Relaxed structures: Ta5Si3

In Ta5Si3, one Ta atom in 20 (site 1 of 3) was replaced by Pt or Au. All runs used one cell of 32 atoms, in which the atoms and the lattice relaxed.

Ta5Si3 (Fmmm), relaxed in r2SCAN+SOC:
{"group": "Fmmm", "cell": {"a": 9.222, "b": 9.228, "c": 11.856}, "sites": [["Si", "8f", 0.25, 0.25, 0.25], ["Si", "8g", 0.1298, 0, 0], ["Si", "8h", 0, 0.1296, 0.5], ["Ta", "8e", 0.25, 0.25, 0], ["Ta", "16m", 0, 0.1648, 0.1497], ["Ta", "16n", 0.1651, 0, 0.35]]}

Ta5Si3 (Fmmm), relaxed in HSEsol:
{"group": "Fmmm", "cell": {"a": 9.166, "b": 9.174, "c": 11.787}, "sites": [["Si", "8f", 0.25, 0.25, 0.25], ["Si", "8g", 0.1301, 0, 0], ["Si", "8h", 0, 0.1297, 0.5], ["Ta", "8e", 0.25, 0.25, 0], ["Ta", "16m", 0, 0.1645, 0.1498], ["Ta", "16n", 0.1653, 0, 0.3499]]}

Pt substituting for Ta (site 1 of 3) in Ta5Si3 (Fmmm), 1 in 20, relaxed in r2SCAN:
{"group": "C2/m", "cell": {"a": 9.161, "b": 11.968, "c": 9.162, "beta": 90.01}, "sites": [["Pt", "2a", 0, 0, 0], ["Si", "4g", 0, 0.2589, 0], ["Si", "4h", 0, 0.2527, 0.5], ["Si", "4i", 0.1162, 0, 0.7547], ["Si", "4i", 0.1243, 0.5, 0.2492], ["Si", "4i", 0.2439, 0, 0.1173], ["Si", "4i", 0.248, 0, 0.3771], ["Ta", "2b", 0, 0.5, 0], ["Ta", "2c", 0, 0, 0.5], ["Ta", "2d", 0, 0.5, 0.5], ["Ta", "8j", 0.0841, 0.3523, 0.7501], ["Ta", "8j", 0.0848, 0.1549, 0.2519], ["Ta", "8j", 0.2482, 0.1493, 0.5845], ["Ta", "8j", 0.2499, 0.1532, 0.9168]]}

Pt substituting for Ta (site 1 of 3) in Ta5Si3 (Fmmm), 1 in 20, relaxed in PBEsol:
{"group": "C2/m", "cell": {"a": 9.126, "b": 11.93, "c": 9.127, "beta": 90.02}, "sites": [["Pt", "2a", 0, 0, 0], ["Si", "4g", 0, 0.259, 0], ["Si", "4h", 0, 0.2527, 0.5], ["Si", "4i", 0.1156, 0, 0.7544], ["Si", "4i", 0.1237, 0.5, 0.2492], ["Si", "4i", 0.2442, 0, 0.1169], ["Si", "4i", 0.248, 0, 0.3779], ["Ta", "2b", 0, 0.5, 0], ["Ta", "2c", 0, 0, 0.5], ["Ta", "2d", 0, 0.5, 0.5], ["Ta", "8j", 0.0846, 0.3519, 0.7499], ["Ta", "8j", 0.0851, 0.1552, 0.2518], ["Ta", "8j", 0.2481, 0.1498, 0.5849], ["Ta", "8j", 0.2496, 0.1535, 0.9163]]}

Pt substituting for Ta (site 1 of 3) in Ta5Si3 (Fmmm), 1 in 20, relaxed in HSE06:
{"group": "C2/m", "cell": {"a": 9.151, "b": 11.969, "c": 9.151, "beta": 90.0}, "sites": [["Pt", "2a", 0, 0, 0], ["Si", "4g", 0, 0.2586, 0], ["Si", "4h", 0, 0.2529, 0.5], ["Si", "4i", 0.1158, 0, 0.2453], ["Si", "4i", 0.1244, 0.5, 0.7509], ["Si", "4i", 0.2437, 0, 0.8831], ["Si", "4i", 0.248, 0, 0.623], ["Ta", "2b", 0, 0.5, 0], ["Ta", "2c", 0, 0, 0.5], ["Ta", "2d", 0, 0.5, 0.5], ["Ta", "8j", 0.084, 0.3523, 0.2499], ["Ta", "8j", 0.0851, 0.1552, 0.748], ["Ta", "8j", 0.248, 0.1493, 0.4155], ["Ta", "8j", 0.2498, 0.3465, 0.9169]]}

Pt substituting for Ta (site 1 of 3) in Ta5Si3 (Fmmm), 1 in 20, relaxed in HSEsol:
{"group": "C2/m", "cell": {"a": 9.103, "b": 11.892, "c": 9.103, "beta": 90.0}, "sites": [["Pt", "2a", 0, 0, 0], ["Si", "4g", 0, 0.2584, 0], ["Si", "4h", 0, 0.2529, 0.5], ["Si", "4i", 0.1158, 0, 0.2452], ["Si", "4i", 0.1243, 0.5, 0.7508], ["Si", "4i", 0.2437, 0, 0.8831], ["Si", "4i", 0.2481, 0, 0.6229], ["Ta", "2b", 0, 0.5, 0], ["Ta", "2c", 0, 0, 0.5], ["Ta", "2d", 0, 0.5, 0.5], ["Ta", "8j", 0.084, 0.3522, 0.2498], ["Ta", "8j", 0.085, 0.1551, 0.7481], ["Ta", "8j", 0.248, 0.1494, 0.4155], ["Ta", "8j", 0.2498, 0.3465, 0.9169]]}

Au substituting for Ta (site 1 of 3) in Ta5Si3 (Fmmm), 1 in 20, relaxed in r2SCAN:
{"group": "C2/m", "cell": {"a": 9.195, "b": 11.931, "c": 9.2, "beta": 90.07}, "sites": [["Au", "2a", 0, 0, 0], ["Si", "4g", 0, 0.2587, 0], ["Si", "4h", 0, 0.2524, 0.5], ["Si", "4i", 0.1185, 0, 0.7512], ["Si", "4i", 0.1234, 0.5, 0.2498], ["Si", "4i", 0.2474, 0, 0.1188], ["Si", "4i", 0.2486, 0, 0.3775], ["Ta", "2b", 0, 0.5, 0], ["Ta", "2c", 0, 0, 0.5], ["Ta", "2d", 0, 0.5, 0.5], ["Ta", "8j", 0.084, 0.3519, 0.7498], ["Ta", "8j", 0.0849, 0.1543, 0.2537], ["Ta", "8j", 0.2483, 0.3472, 0.0843], ["Ta", "8j", 0.249, 0.1498, 0.5842]]}

Au substituting for Ta (site 1 of 3) in Ta5Si3 (Fmmm), 1 in 20, relaxed in PBEsol:
{"group": "C2/m", "cell": {"a": 9.16, "b": 11.892, "c": 9.164, "beta": 90.06}, "sites": [["Au", "2a", 0, 0, 0], ["Si", "4g", 0, 0.2587, 0], ["Si", "4h", 0, 0.2524, 0.5], ["Si", "4i", 0.1178, 0, 0.7511], ["Si", "4i", 0.1228, 0.5, 0.2498], ["Si", "4i", 0.2476, 0, 0.1183], ["Si", "4i", 0.2487, 0, 0.3783], ["Ta", "2b", 0, 0.5, 0], ["Ta", "2c", 0, 0, 0.5], ["Ta", "2d", 0, 0.5, 0.5], ["Ta", "8j", 0.0844, 0.3514, 0.7497], ["Ta", "8j", 0.0853, 0.1547, 0.2535], ["Ta", "8j", 0.2485, 0.3468, 0.0848], ["Ta", "8j", 0.2489, 0.1502, 0.5845]]}

Au substituting for Ta (site 1 of 3) in Ta5Si3 (Fmmm), 1 in 20, relaxed in r2SCAN+SOC:
{"group": "C2/m", "cell": {"a": 9.187, "b": 11.937, "c": 9.191, "beta": 90.05}, "sites": [["Au", "2a", 0, 0, 0], ["Si", "4g", 0, 0.2593, 0], ["Si", "4h", 0, 0.2524, 0.5], ["Si", "4i", 0.1183, 0, 0.7512], ["Si", "4i", 0.1234, 0.5, 0.2497], ["Si", "4i", 0.2474, 0, 0.1188], ["Si", "4i", 0.2485, 0, 0.3777], ["Ta", "2b", 0, 0.5, 0], ["Ta", "2c", 0, 0, 0.5], ["Ta", "2d", 0, 0.5, 0.5], ["Ta", "8j", 0.0842, 0.3519, 0.7497], ["Ta", "8j", 0.0851, 0.1543, 0.2533], ["Ta", "8j", 0.2488, 0.3473, 0.0844], ["Ta", "8j", 0.2489, 0.1497, 0.5844]]}

Au substituting for Ta (site 1 of 3) in Ta5Si3 (Fmmm), 1 in 20, relaxed in HSE06:
{"group": "C2/m", "cell": {"a": 9.186, "b": 11.928, "c": 9.193, "beta": 90.13}, "sites": [["Au", "2a", 0, 0, 0], ["Si", "4g", 0, 0.2581, 0], ["Si", "4h", 0, 0.2527, 0.5], ["Si", "4i", 0.1184, 0, 0.7513], ["Si", "4i", 0.1233, 0.5, 0.2498], ["Si", "4i", 0.2475, 0, 0.1184], ["Si", "4i", 0.2485, 0, 0.3774], ["Ta", "2b", 0, 0.5, 0], ["Ta", "2c", 0, 0, 0.5], ["Ta", "2d", 0, 0.5, 0.5], ["Ta", "8j", 0.0841, 0.3518, 0.75], ["Ta", "8j", 0.0847, 0.1546, 0.2542], ["Ta", "8j", 0.248, 0.347, 0.0845], ["Ta", "8j", 0.249, 0.1499, 0.5842]]}

Au substituting for Ta (site 1 of 3) in Ta5Si3 (Fmmm), 1 in 20, relaxed in HSEsol:
{"group": "C2/m", "cell": {"a": 9.136, "b": 11.854, "c": 9.143, "beta": 90.13}, "sites": [["Au", "2a", 0, 0, 0], ["Si", "4g", 0, 0.2581, 0], ["Si", "4h", 0, 0.2527, 0.5], ["Si", "4i", 0.1183, 0, 0.7514], ["Si", "4i", 0.1232, 0.5, 0.2499], ["Si", "4i", 0.2474, 0, 0.1183], ["Si", "4i", 0.2486, 0, 0.3775], ["Ta", "2b", 0, 0.5, 0], ["Ta", "2c", 0, 0, 0.5], ["Ta", "2d", 0, 0.5, 0.5], ["Ta", "8j", 0.0841, 0.3517, 0.75], ["Ta", "8j", 0.0847, 0.1546, 0.2541], ["Ta", "8j", 0.2481, 0.347, 0.0845], ["Ta", "8j", 0.249, 0.1499, 0.5842]]}
